Relaxed structures: InScNP

Films of InScNP with (11-20) faces were cut to different thicknesses. Each has the bulk's composition, and bare surfaces. Indices refer to the conventional cell of the ordered crystal (R3m). The in-plane lattice was held at the bulk's, and all atoms relaxed.

InScNP (R3m), relaxed in PBEsol (VASP):
{"group": "R3m", "cell": {"a": 3.762, "c": 18.829}, "sites": [["In", "3a", 0, 0, 0.0143], ["N", "3a", 0, 0, 0.1308], ["P", "3a", 0, 0, 0.6205], ["Sc", "3a", 0, 0, 0.4843]]}

The (11-20) surface of InScNP (R3m), 3.8 Å film, relaxed in PBEsol (VASP):
8
Lattice="6.6414 -0.001 0 -2.1296 6.1575 0 0 0 14.8805" pbc="T T F"
P 5.013 1.206 6.158
N 1.102 3.763 7.015
Sc 2.652 2.502 7.234
In -0.871 3.303 7.29
In 0.194 0.224 7.59
Sc 1.588 5.581 7.646
N 2.166 0.684 7.866
P 3.948 4.285 8.722

The (11-20) surface of InScNP (R3m), 5.6 Å film, relaxed in PBEsol (VASP):
12
Lattice="6.6414 -0.001 0 -2.1296 6.1575 0 0 0 16.7609" pbc="T T F"
P 5.701 0.602 6.057
In -0.774 2.991 6.608
N 1.02 4.074 6.831
Sc 1.044 6.024 6.751
In 0.105 0.228 8.38
N 2.304 0.835 8.38
Sc 1.914 3.047 8.38
P 4.319 3.909 8.38
N 1.02 4.074 9.93
Sc 1.044 6.024 10.01
In -0.774 2.991 10.153
P 5.701 0.602 10.704

The (11-20) surface of InScNP (R3m), 7.5 Å film, relaxed in PBEsol (VASP):
16
Lattice="6.6414 -0.001 0 -2.1296 6.1575 0 0 0 18.6414" pbc="T T F"
P 5.716 0.664 5.856
In -0.774 2.958 6.708
Sc 1.185 6.007 6.847
N 1 4.067 7.077
In 0.152 0.163 8.106
N 2.265 0.83 8.308
Sc 1.908 2.981 8.527
P 4.341 3.878 8.463
Sc 0.843 6.059 10.114
P 5.405 0.799 10.179
N 1.2 3.909 10.333
In -0.913 3.241 10.536
N 2.065 0.988 11.565
Sc 2.25 2.928 11.794
In -1.839 6.037 11.933
P 4.651 3.743 12.785
